Relaxed structures: In2Al3P2As3

Films of In2Al3P2As3 with (100) faces were cut to different thicknesses. Each has the bulk's composition, and bare surfaces. Indices refer to the conventional cell of the ordered crystal (Imm2). On the tetragonal axes of the simpler crystal in which P and As aren't told apart, (100) is of the type {100}. The in-plane lattice was held at the bulk's, and all atoms relaxed.

In2Al3P2As3 (Imm2), relaxed in HSE06 (VASP):
{"group": "Imm2", "cell": {"a": 4.061, "b": 4.072, "c": 28.832}, "sites": [["Al", "2b", 0, 0.5, 0.2046], ["Al", "2b", 0, 0.5, 0.3915], ["Al", "2b", 0, 0.5, 0.8013], ["As", "2a", 0, 0, 0.0513], ["As", "2a", 0, 0, 0.2529], ["As", "2a", 0, 0, 0.4392], ["In", "2b", 0, 0.5, 0.6072], ["In", "2b", 0, 0.5, 0.9956], ["P", "2a", 0, 0, 0.6602], ["P", "2a", 0, 0, 0.8463]]}

In2Al3P2As3 (Imm2), relaxed in PBEsol (VASP):
{"group": "Imm2", "cell": {"a": 4.062, "b": 4.073, "c": 28.795}, "sites": [["Al", "2a", 0, 0, 0.2044], ["Al", "2a", 0, 0, 0.3915], ["Al", "2a", 0, 0, 0.8014], ["As", "2b", 0, 0.5, 0.0513], ["As", "2b", 0, 0.5, 0.2528], ["As", "2b", 0, 0.5, 0.4392], ["In", "2a", 0, 0, 0.6073], ["In", "2a", 0, 0, 0.9956], ["P", "2b", 0, 0.5, 0.6601], ["P", "2b", 0, 0.5, 0.8463]]}

The (100) surface of In2Al3P2As3 (Imm2), 4.1 Å film, relaxed in HSE06 (VASP):
20
Lattice="28.8333 0 0 0 4.0718 0 0 0 15.0313" pbc="T T F"
As 15.582 0 5.936
As 26.99 0 6.225
As 21.521 0 6.255
P 9.821 0 6.443
P 4.265 0 6.538
In 14.482 2.036 7.073
Al 20.543 2.036 7.17
Al 26.022 2.036 7.171
Al 8.949 2.036 7.275
In 17.617 0 7.524
In 3.2 2.036 7.507
Al 23.365 0 7.756
Al 6.127 0 7.862
Al 11.605 0 7.86
In 0.065 0 7.959
P 18.681 2.036 8.493
P 24.238 2.036 8.588
As 7.104 2.036 8.776
As 12.573 2.036 8.806
As 1.166 2.036 9.096

The (100) surface of In2Al3P2As3 (Imm2), 4.1 Å film, relaxed in PBEsol (VASP):
20
Lattice="28.7953 0 0 0 4.073 0 0 0 15.0313" pbc="T T F"
As 15.606 0 6.136
As 21.549 0 6.162
P 9.681 0 6.292
As 26.768 0 6.283
P 4.409 0 6.459
Al 8.906 2.037 7.244
In 14.462 2.037 7.232
Al 20.616 2.037 7.154
Al 25.87 2.037 7.315
In 3.308 2.037 7.389
In 17.705 0 7.642
Al 11.472 0 7.717
In 0.065 0 7.8
Al 23.304 0 7.787
Al 6.219 0 7.877
P 18.807 2.037 8.572
As 12.371 2.037 8.748
P 24.078 2.037 8.74
As 1.208 2.037 8.895
As 7.151 2.037 8.87

The (100) surface of In2Al3P2As3 (Imm2), 4.1 Å film, relaxed in r2SCAN (VASP):
20
Lattice="28.8861 0 0 0 4.0745 0 0 0 15.0313" pbc="T T F"
As 15.61 0 5.919
As 27.048 0 6.228
As 21.551 0 6.279
P 4.26 0 6.543
P 9.847 0 6.463
In 14.515 2.037 7.068
Al 20.571 2.037 7.177
Al 26.083 2.037 7.167
Al 8.969 2.037 7.275
In 17.64 0 7.516
In 3.197 2.037 7.516
Al 23.412 0 7.756
Al 6.128 0 7.854
Al 11.64 0 7.864
In 0.072 0 7.963
P 18.703 2.037 8.488
P 24.29 2.037 8.568
As 7.108 2.037 8.753
As 12.605 2.037 8.804
As 1.167 2.037 9.112

The (100) surface of In2Al3P2As3 (Imm2), 6.1 Å film, relaxed in HSE06 (VASP):
30
Lattice="28.8333 0 0 0 4.0718 0 0 0 17.0625" pbc="T T F"
As 16.002 0 6.119
As 27.034 0 6.185
As 21.689 0 6.316
P 4.592 0 6.381
P 10.036 0 6.427
In 3.23 2.036 6.838
In 14.57 2.036 6.765
Al 8.942 2.036 6.918
Al 20.51 2.036 6.937
Al 25.886 2.036 6.883
Al 5.656 0 8.531
Al 11.178 0 8.531
In 17.204 0 8.531
Al 22.854 0 8.531
In 28.359 0 8.531
As 1.204 2.036 8.531
As 7.097 2.036 8.531
As 12.613 2.036 8.531
P 18.781 2.036 8.531
P 24.195 2.036 8.531
Al 8.942 2.036 10.145
Al 20.51 2.036 10.125
In 3.23 2.036 10.224
Al 25.886 2.036 10.18
In 14.57 2.036 10.298
P 10.036 0 10.635
P 4.592 0 10.681
As 21.689 0 10.747
As 16.002 0 10.944
As 27.034 0 10.878

The (100) surface of In2Al3P2As3 (Imm2), 6.1 Å film, relaxed in PBEsol (VASP):
30
Lattice="28.7953 0 0 0 4.073 0 0 0 17.0625" pbc="T T F"
As 16 0 6.116
As 27.01 0 6.169
As 21.677 0 6.298
P 4.581 0 6.369
P 10.035 0 6.411
In 14.569 2.037 6.79
In 3.22 2.037 6.858
Al 8.94 2.037 6.933
Al 25.857 2.037 6.894
Al 20.496 2.037 6.95
Al 5.618 0 8.531
Al 11.147 0 8.531
In 17.172 0 8.531
Al 22.808 0 8.531
In 28.286 0 8.531
As 1.174 2.037 8.531
As 7.068 2.037 8.531
As 12.59 2.037 8.531
P 18.746 2.037 8.531
P 24.15 2.037 8.531
Al 8.94 2.037 10.129
Al 20.496 2.037 10.112
In 3.22 2.037 10.205
Al 25.857 2.037 10.169
In 14.569 2.037 10.273
P 4.581 0 10.693
P 10.035 0 10.651
As 21.677 0 10.765
As 16 0 10.947
As 27.01 0 10.893

The (100) surface of In2Al3P2As3 (Imm2), 6.1 Å film, relaxed in r2SCAN (VASP):
30
Lattice="28.8861 0 0 0 4.0745 0 0 0 17.0625" pbc="T T F"
As 16.043 0 6.119
As 27.071 0 6.179
As 21.734 0 6.318
P 4.596 0 6.386
P 10.046 0 6.433
In 3.228 2.037 6.841
In 14.606 2.037 6.768
Al 8.956 2.037 6.915
Al 20.557 2.037 6.932
Al 25.928 2.037 6.874
Al 5.667 0 8.531
Al 11.201 0 8.531
In 17.247 0 8.531
Al 22.905 0 8.531
In 28.392 0 8.531
As 1.189 2.037 8.531
As 7.109 2.037 8.531
As 12.636 2.037 8.531
P 18.832 2.037 8.531
P 24.246 2.037 8.531
Al 8.956 2.037 10.147
Al 20.557 2.037 10.13
In 3.228 2.037 10.222
Al 25.928 2.037 10.189
In 14.606 2.037 10.294
P 10.046 0 10.63
P 4.596 0 10.676
As 21.734 0 10.745
As 16.043 0 10.943
As 27.071 0 10.883

The (100) surface of In2Al3P2As3 (Imm2), 8.1 Å film, relaxed in HSE06 (VASP):
40
Lattice="28.8333 0 0 0 4.0718 0 0 0 19.0938" pbc="T T F"
P 4.566 0 6.068
As 26.787 0 6.15
P 10.149 0 6.269
As 16.157 0 6.257
As 21.662 0 6.635
In 3.275 2.036 6.696
Al 9.078 2.036 6.808
In 14.748 2.036 6.977
Al 25.793 2.036 7.07
Al 20.569 2.036 7.41
Al 5.743 0 8.106
In 28.454 0 8.204
Al 11.298 0 8.321
As 1.258 2.036 8.325
As 7.155 2.036 8.271
In 17.319 0 8.631
As 12.687 2.036 8.551
Al 22.949 0 8.728
P 24.264 2.036 8.839
P 18.839 2.036 8.967
P 4.422 0 10.126
P 9.848 0 10.255
Al 8.532 2.036 10.366
As 27.104 0 10.543
In 2.902 2.036 10.463
As 15.675 0 10.769
As 21.572 0 10.823
Al 25.714 2.036 10.773
In 14.037 2.036 10.89
Al 20.16 2.036 10.988
Al 6.152 0 11.684
Al 11.376 0 12.023
In 0.332 0 12.117
Al 23.494 0 12.286
In 17.691 0 12.398
As 7.245 2.036 12.458
As 1.74 2.036 12.837
P 24.566 2.036 12.825
As 12.371 2.036 12.944
P 18.983 2.036 13.026

The (100) surface of In2Al3P2As3 (Imm2), 8.1 Å film, relaxed in PBEsol (VASP):
40
Lattice="28.7953 0 0 0 4.073 0 0 0 19.0938" pbc="T T F"
P 4.555 0 6.034
As 26.74 0 6.133
P 10.159 0 6.242
As 16.164 0 6.279
As 21.635 0 6.639
In 3.274 2.037 6.7
Al 9.092 2.037 6.817
In 14.759 2.037 7.024
Al 25.757 2.037 7.091
Al 20.55 2.037 7.453
Al 5.724 0 8.079
In 28.395 0 8.193
As 7.137 2.037 8.25
Al 11.281 0 8.311
As 1.239 2.037 8.308
As 12.67 2.037 8.56
In 17.289 0 8.666
Al 22.908 0 8.744
P 24.22 2.037 8.86
P 18.803 2.037 9.001
P 4.405 0 10.093
P 9.822 0 10.233
Al 8.51 2.037 10.349
In 2.892 2.037 10.428
As 27.067 0 10.534
As 15.637 0 10.786
As 21.535 0 10.844
Al 25.679 2.037 10.783
In 13.997 2.037 10.901
Al 20.121 2.037 11.015
Al 6.152 0 11.641
Al 11.359 0 12.002
In 0.361 0 12.07
Al 23.489 0 12.277
In 17.672 0 12.394
As 7.238 2.037 12.455
As 1.766 2.037 12.815
P 24.557 2.037 12.852
As 12.342 2.037 12.961
P 18.953 2.037 13.06

The (100) surface of In2Al3P2As3 (Imm2), 8.1 Å film, relaxed in r2SCAN (VASP):
40
Lattice="28.8861 0 0 0 4.0745 0 0 0 19.0938" pbc="T T F"
P 4.58 0 6.062
As 26.819 0 6.148
P 10.167 0 6.269
As 16.205 0 6.272
As 21.694 0 6.652
In 3.281 2.037 6.682
Al 9.097 2.037 6.788
In 14.788 2.037 6.986
Al 25.827 2.037 7.061
Al 20.598 2.037 7.409
Al 5.762 0 8.095
In 28.494 0 8.2
Al 11.32 0 8.318
As 1.253 2.037 8.305
As 7.175 2.037 8.25
As 12.709 2.037 8.544
In 17.353 0 8.655
Al 22.992 0 8.74
P 24.309 2.037 8.84
P 18.882 2.037 8.981
P 4.439 0 10.113
P 9.866 0 10.254
In 2.91 2.037 10.438
Al 8.549 2.037 10.353
As 27.152 0 10.55
As 15.696 0 10.789
As 21.618 0 10.843
Al 25.763 2.037 10.776
In 14.051 2.037 10.893
Al 20.205 2.037 10.999
Al 6.155 0 11.685
Al 11.384 0 12.032
In 0.345 0 12.108
Al 23.54 0 12.306
In 17.724 0 12.412
As 7.251 2.037 12.441
As 1.762 2.037 12.822
P 24.61 2.037 12.824
As 12.376 2.037 12.946
P 19.023 2.037 13.032
